Relaxed structures: Ga8As5Sb3

A uniaxial stress strained Ga8As5Sb3 along [001]. Positive strain is tensile. Indices refer to the conventional cell of the ordered crystal (Cm). On the cubic axes of the simpler crystal in which As and Sb aren't told apart, [001] is of the type <211>. The atoms and the rest of the lattice relaxed, so that the only stress is the imposed one.

Ga8As5Sb3 (Cm), +0.5% uniaxial strain along [001], relaxed in PBE (VASP):
{"group": "Cm", "cell": {"a": 13.889, "b": 4.19, "c": 14.594, "beta": 100.05}, "sites": [["As", "2a", 0.0613, 0.5, 0.0934], ["As", "2a", 0.3094, 0, 0.2153], ["As", "2a", 0.3119, 0.5, 0.4679], ["As", "2a", 0.314, 0, 0.7202], ["As", "2a", 0.315, 0.5, 0.973], ["Ga", "2a", 0.2464, 0.5, 0.1249], ["Ga", "2a", 0.2565, 0, 0.3741], ["Ga", "2a", 0.2582, 0.5, 0.6266], ["Ga", "2a", 0.2605, 0, 0.8788], ["Ga", "2a", 0.4926, 0, 0.2387], ["Ga", "2a", 0.4927, 0.5, 0.4958], ["Ga", "2a", 0.4949, 0, 0.7514], ["Ga", "2a", 0.4981, 0.5, 0.0085], ["Sb", "2a", 0.0607, 0, 0.3381], ["Sb", "2a", 0.063, 0.5, 0.5938], ["Sb", "2a", 0.0648, 0, 0.8495]]}

Ga8As5Sb3 (Cm), +1% uniaxial strain along [001], relaxed in PBE (VASP):
{"group": "Cm", "cell": {"a": 13.876, "b": 4.185, "c": 14.666, "beta": 100.01}, "sites": [["As", "2a", 0.0612, 0.5, 0.0935], ["As", "2a", 0.3094, 0, 0.2155], ["As", "2a", 0.3118, 0.5, 0.468], ["As", "2a", 0.3139, 0, 0.7203], ["As", "2a", 0.3149, 0.5, 0.9731], ["Ga", "2a", 0.2466, 0.5, 0.1249], ["Ga", "2a", 0.2566, 0, 0.374], ["Ga", "2a", 0.2583, 0.5, 0.6265], ["Ga", "2a", 0.2605, 0, 0.8788], ["Ga", "2a", 0.4927, 0, 0.2385], ["Ga", "2a", 0.4929, 0.5, 0.4956], ["Ga", "2a", 0.495, 0, 0.7512], ["Ga", "2a", 0.4982, 0.5, 0.0084], ["Sb", "2a", 0.0607, 0, 0.3382], ["Sb", "2a", 0.0628, 0.5, 0.5938], ["Sb", "2a", 0.0646, 0, 0.8495]]}

Ga8As5Sb3 (Cm), +1.5% uniaxial strain along [001], relaxed in PBE (VASP):
{"group": "Cm", "cell": {"a": 13.863, "b": 4.179, "c": 14.739, "beta": 99.97}, "sites": [["As", "2a", 0.0612, 0.5, 0.0936], ["As", "2a", 0.3093, 0, 0.2156], ["As", "2a", 0.3118, 0.5, 0.4681], ["As", "2a", 0.3138, 0, 0.7204], ["As", "2a", 0.3148, 0.5, 0.9732], ["Ga", "2a", 0.2467, 0.5, 0.1249], ["Ga", "2a", 0.2566, 0, 0.374], ["Ga", "2a", 0.2583, 0.5, 0.6265], ["Ga", "2a", 0.2605, 0, 0.8788], ["Ga", "2a", 0.4928, 0, 0.2384], ["Ga", "2a", 0.493, 0.5, 0.4954], ["Ga", "2a", 0.4951, 0, 0.7511], ["Ga", "2a", 0.4983, 0.5, 0.0083], ["Sb", "2a", 0.0606, 0, 0.3382], ["Sb", "2a", 0.0627, 0.5, 0.5939], ["Sb", "2a", 0.0645, 0, 0.8496]]}

Ga8As5Sb3 (Cm), +1.5% uniaxial strain along [001], other dimensions held, relaxed in PBE (VASP):
{"group": "Cm", "cell": {"a": 13.908, "b": 4.196, "c": 14.739, "beta": 100.24}, "sites": [["As", "2a", 0.0612, 0.5, 0.0937], ["As", "2a", 0.3094, 0, 0.2155], ["As", "2a", 0.3119, 0.5, 0.468], ["As", "2a", 0.3139, 0, 0.7203], ["As", "2a", 0.3148, 0.5, 0.9731], ["Ga", "2a", 0.2467, 0.5, 0.1249], ["Ga", "2a", 0.2566, 0, 0.3739], ["Ga", "2a", 0.2583, 0.5, 0.6264], ["Ga", "2a", 0.2604, 0, 0.8787], ["Ga", "2a", 0.4929, 0, 0.2385], ["Ga", "2a", 0.493, 0.5, 0.4956], ["Ga", "2a", 0.4951, 0, 0.7512], ["Ga", "2a", 0.4982, 0.5, 0.0083], ["Sb", "2a", 0.0605, 0, 0.3383], ["Sb", "2a", 0.0627, 0.5, 0.594], ["Sb", "2a", 0.0645, 0, 0.8496]]}
